Relaxed structures: Zn2SiGeP4

In Zn2SiGeP4, a fraction x of the Si atoms was replaced by Sn. Every composition used one cell of 16 atoms with 2 of these sites, and the atoms and the lattice relaxed.

Zn2SiGeP4 (Pm), relaxed in r2SCAN (VASP):
{"group": "Pm", "cell": {"a": 6.589, "b": 3.808, "c": 6.619, "beta": 109.58}, "sites": [["Ge", "1a", 0.4956, 0, 0.4698], ["P", "1a", 0.1339, 0, 0.3498], ["P", "1a", 0.6497, 0, 0.8625], ["P", "1b", 0.1505, 0.5, 0.856], ["P", "1b", 0.6517, 0.5, 0.3495], ["Si", "1b", 0.5006, 0.5, 0.9743], ["Zn", "1a", 0.0417, 0, 0.9849], ["Zn", "1b", 0.0414, 0.5, 0.4883]]}

Zn2SiGeP4 (Pm), relaxed in PBEsol (Quantum ESPRESSO):
{"group": "Pm", "cell": {"a": 6.556, "b": 3.798, "c": 6.602, "beta": 109.65}, "sites": [["Ge", "1a", 0.4965, 0, 0.4699], ["P", "1a", 0.1311, 0, 0.3487], ["P", "1a", 0.6514, 0, 0.8634], ["P", "1b", 0.1479, 0.5, 0.8554], ["P", "1b", 0.6538, 0.5, 0.3499], ["Si", "1b", 0.502, 0.5, 0.9749], ["Zn", "1a", 0.0409, 0, 0.9844], ["Zn", "1b", 0.0413, 0.5, 0.4886]]}

Zn4SnSiGe2P8 (Cm), relaxed in PBEsol (Quantum ESPRESSO):
{"group": "Cm", "cell": {"a": 13.291, "b": 7.72, "c": 7.683, "beta": 124.96}, "sites": [["Ge", "4b", 0.2224, 0.2517, 0.5271], ["P", "2a", 0.3406, 0.5, 0.1602], ["P", "2a", 0.3529, 0.5, 0.6284], ["P", "2a", 0.3569, 0, 0.1436], ["P", "2a", 0.3613, 0, 0.6497], ["P", "4b", 0.1013, 0.2509, 0.6487], ["P", "4b", 0.1093, 0.2641, 0.1432], ["Si", "2a", 0.4747, 0, 0.0268], ["Sn", "2a", 0.4685, 0.5, 0.0301], ["Zn", "2a", 0.4864, 0, 0.5107], ["Zn", "2a", 0.4891, 0.5, 0.5177], ["Zn", "4b", 0.2369, 0.2464, 0.0123]]}

Zn2SnGeP4 (Pm), relaxed in r2SCAN (VASP):
{"group": "Pm", "cell": {"a": 6.781, "b": 3.931, "c": 6.792, "beta": 109.52}, "sites": [["Ge", "1a", 0.5008, 0, 0.4732], ["P", "1a", 0.1428, 0, 0.354], ["P", "1a", 0.6618, 0, 0.846], ["P", "1b", 0.1145, 0.5, 0.8447], ["P", "1b", 0.6591, 0.5, 0.3713], ["Sn", "1b", 0.4941, 0.5, 0.9698], ["Zn", "1a", 0.0441, 0, 0.9894], ["Zn", "1b", 0.0476, 0.5, 0.4867]]}

Zn2SnGeP4 (Pm), relaxed in PBEsol (Quantum ESPRESSO):
{"group": "Pm", "cell": {"a": 6.737, "b": 3.919, "c": 6.765, "beta": 109.53}, "sites": [["Ge", "1a", 0.502, 0, 0.4729], ["P", "1a", 0.1402, 0, 0.3539], ["P", "1a", 0.6648, 0, 0.8468], ["P", "1b", 0.1108, 0.5, 0.8435], ["P", "1b", 0.6614, 0.5, 0.3719], ["Sn", "1b", 0.4942, 0.5, 0.9696], ["Zn", "1a", 0.045, 0, 0.9908], ["Zn", "1b", 0.0464, 0.5, 0.4859]]}
